Monoclinic Ba2SnO2Te2 from first principles

Ba2SnO2Te2 was built from Ba2GeO2S2 (P21/m) by replacing Ge by Sn, then replacing S by Te.

Structure relaxed by r2SCAN in the program VASP. Also run on that structure: the hybrid HSE06 (VASP). Relaxed separately: PBEsol (VASP).

Computing times, on virtual CPUs of a shared Intel Xeon server
Method | k-points | One run
r2SCAN (VASP) | 4×4×3 | 4.1 min on 12 CPUs
PBEsol (VASP) | 4×4×3 | 3.3 min on 6 CPUs
LAK (VASP) | 4×4×3 | 6 min on 16 CPUs
HSE06 (VASP) | 2×2×2 | 4.7 min on 16 CPUs
HSEsol (VASP) | 2×2×2 | 3.9 min on 16 CPUs
One run is the wall time to compute the 14-atom cell from scratch, at fixed geometry with those k-points, plus any analysis of its bands, orbitals and charges, which differs between methods.

An atom moved by 1.6 Å as the cell relaxed, so its bonds may not be those that it was built with. The cell's proportions changed by 25% as it relaxed. Spin-orbit coupling is left out of the properties listed below, though the crystal holds Te. Optical values are for the mean permittivity over polarisations, from direct transitions, broadened by 0.1 eV or more, and lack excitons, local fields and phonons. They have a k-mesh of their own (6×6×4), which can leave them a few per cent off. For HSE06 they come from the transitions of r2SCAN, all moved by the difference between the direct gaps, which can jump by a few tenths of an eV where that gap changes its k-point or its bands. The onset of absorption is not the band gap. In tests on known crystals, it was typically 23% too low in PBEsol and 8% too low in r2SCAN, but 9% too high with the hybrid HSE06.

The crystal is monoclinic (P21/m). Its primitive cell in extended XYZ format, in Å:
14
Lattice="7.5614 0 0.033 0 6.3912 0 -2.7651 0 9.7743" pbc="T T T"
O -1.859 0.079 8.386
O 6.655 6.312 1.421
O 6.655 3.274 1.421
O -1.859 3.117 8.386
Te 4.06 4.793 3.79
Te 0.737 1.598 6.017
Te 1.806 4.793 8.536
Te 2.99 1.598 1.272
Sn 5.353 4.793 1.372
Sn -0.556 1.598 8.436
Ba 1.242 4.793 0.745
Ba 3.554 1.598 9.063
Ba -1.305 4.793 6.618
Ba 6.101 1.598 3.19

Method | Band gap (eV) | Formation energy (eV/atom) | Volume per atom (Å³) | Onset of strong absorption (10 per μm), in eV
r2SCAN | 1.62 | −1.918 | 33.78 | 2.75
HSE06 | 2.14 | n/a | n/a | 3.22
PBEsol | 1.12 | −1.732 | 31.67 | 2.31

In r2SCAN the gap is direct; the valence edge is mainly Te p; the conduction edge is mainly Te p and Sn s. TASK in the program GPAW has no result, as it didn't converge within the allowed steps.

At 0 K, the machine-learned potential SevenNet-0 finds no imaginary vibration in a supercell of 56 atoms.